Relaxed structures: BaO

The amount of Si in BaO was varied, by putting it in place of one O atom in cells of 54, 32 and 16 atoms. In each cell the atoms and the lattice relaxed.

Si substituting for O in BaO (Fm-3m), 3.7% Si, spin-polarized, relaxed in r2SCAN (our DFT code):
{"group": "Fm-3m", "cell": {"a": 16.778}, "sites": [["Ba", "4a", 0, 0, 0], ["Ba", "24e", 0, 0, 0.3177], ["Ba", "32f", 0.1661, 0.1661, 0.3339], ["Ba", "48h", 0, 0.1674, 0.1674], ["O", "24e", 0, 0, 0.1639], ["O", "32f", 0.1664, 0.1664, 0.1664], ["O", "48i", 0, 0.1696, 0.3304], ["Si", "4b", 0, 0, 0.5]]}

Si substituting for O in BaO (Fm-3m), 3.7% Si, spin-polarized, relaxed in PBEsol (our DFT code):
{"group": "Fm-3m", "cell": {"a": 16.605}, "sites": [["Ba", "4a", 0, 0, 0], ["Ba", "24e", 0, 0, 0.318], ["Ba", "32f", 0.166, 0.166, 0.334], ["Ba", "48h", 0, 0.1674, 0.1674], ["O", "24e", 0, 0, 0.1639], ["O", "32f", 0.1664, 0.1664, 0.1664], ["O", "48i", 0, 0.1695, 0.3305], ["Si", "4b", 0, 0, 0.5]]}

Si substituting for O in BaO (Fm-3m), 3.7% Si, spin-polarized, relaxed in r2SCAN+D3(BJ)-ATM (our DFT code):
{"group": "Fm-3m", "cell": {"a": 16.725}, "sites": [["Ba", "4a", 0, 0, 0], ["Ba", "24e", 0, 0, 0.3178], ["Ba", "32f", 0.1661, 0.1661, 0.3339], ["Ba", "48h", 0, 0.1674, 0.1674], ["O", "24e", 0, 0, 0.1638], ["O", "32f", 0.1663, 0.1663, 0.1663], ["O", "48i", 0, 0.1694, 0.3306], ["Si", "4b", 0, 0, 0.5]]}

Si substituting for O in BaO (Fm-3m), 6.25% Si, spin-polarized, relaxed in r2SCAN (our DFT code):
{"group": "Im-3m", "cell": {"a": 11.26}, "sites": [["Ba", "8c", 0.25, 0.25, 0.25], ["Ba", "12d", 0, 0.25, 0.5], ["Ba", "12e", 0, 0, 0.2718], ["O", "6b", 0, 0, 0.5], ["O", "24h", 0, 0.2553, 0.2553], ["Si", "2a", 0, 0, 0]]}

Si substituting for O in BaO (Fm-3m), 6.25% Si, spin-polarized, relaxed in PBEsol (our DFT code):
{"group": "Im-3m", "cell": {"a": 11.139}, "sites": [["Ba", "8c", 0.25, 0.25, 0.25], ["Ba", "12d", 0, 0.25, 0.5], ["Ba", "12e", 0, 0, 0.2714], ["O", "6b", 0, 0, 0.5], ["O", "24h", 0, 0.2551, 0.2551], ["Si", "2a", 0, 0, 0]]}

Si substituting for O in BaO (Fm-3m), 6.25% Si, spin-polarized, relaxed in r2SCAN+D3(BJ)-ATM (our DFT code):
{"group": "Im-3m", "cell": {"a": 11.223}, "sites": [["Ba", "8c", 0.25, 0.25, 0.25], ["Ba", "12d", 0, 0.25, 0.5], ["Ba", "12e", 0, 0, 0.2717], ["O", "6b", 0, 0, 0.5], ["O", "24h", 0, 0.2551, 0.2551], ["Si", "2a", 0, 0, 0]]}

Si substituting for O in BaO (Fm-3m), 12.5% Si, spin-polarized, relaxed in r2SCAN (our DFT code):
{"group": "Fm-3m", "cell": {"a": 11.414}, "sites": [["Ba", "8c", 0.25, 0.25, 0.25], ["Ba", "24e", 0, 0, 0.2345], ["O", "4a", 0, 0, 0], ["O", "24d", 0, 0.25, 0.25], ["Si", "4b", 0, 0, 0.5]]}

Si substituting for O in BaO (Fm-3m), 12.5% Si, spin-polarized, relaxed in PBEsol (our DFT code):
{"group": "Fm-3m", "cell": {"a": 11.283}, "sites": [["Ba", "8c", 0.25, 0.25, 0.25], ["Ba", "24e", 0, 0, 0.2346], ["O", "4a", 0, 0, 0], ["O", "24d", 0, 0.25, 0.25], ["Si", "4b", 0, 0, 0.5]]}

Si substituting for O in BaO (Fm-3m), 12.5% Si, spin-polarized, relaxed in LDA (VASP):
{"group": "Fm-3m", "cell": {"a": 11.163}, "sites": [["Ba", "8c", 0.25, 0.25, 0.25], ["Ba", "24e", 0, 0, 0.2343], ["O", "4a", 0, 0, 0], ["O", "24d", 0, 0.25, 0.25], ["Si", "4b", 0, 0, 0.5]]}

Si substituting for O in BaO (Fm-3m), 12.5% Si, spin-polarized, relaxed in r2SCAN+D3(BJ)-ATM (our DFT code):
{"group": "Fm-3m", "cell": {"a": 11.376}, "sites": [["Ba", "8c", 0.25, 0.25, 0.25], ["Ba", "24e", 0, 0, 0.2344], ["O", "4a", 0, 0, 0], ["O", "24d", 0, 0.25, 0.25], ["Si", "4b", 0, 0, 0.5]]}
